Relaxed structures: Ti8In

In Ti8In, a fraction x of the Ti atoms was replaced by Mn. Every composition used one cell of 9 atoms with 8 of these sites, and the atoms and the lattice relaxed.

Ti8In (I4/mmm), relaxed in PBEsol (VASP):
{"group": "I4/mmm", "cell": {"a": 8.867, "c": 3.908}, "sites": [["In", "2a", 0, 0, 0], ["Ti", "8h", 0.1719, 0.1719, 0.5], ["Ti", "8i", 0, 0.3383, 0]]}
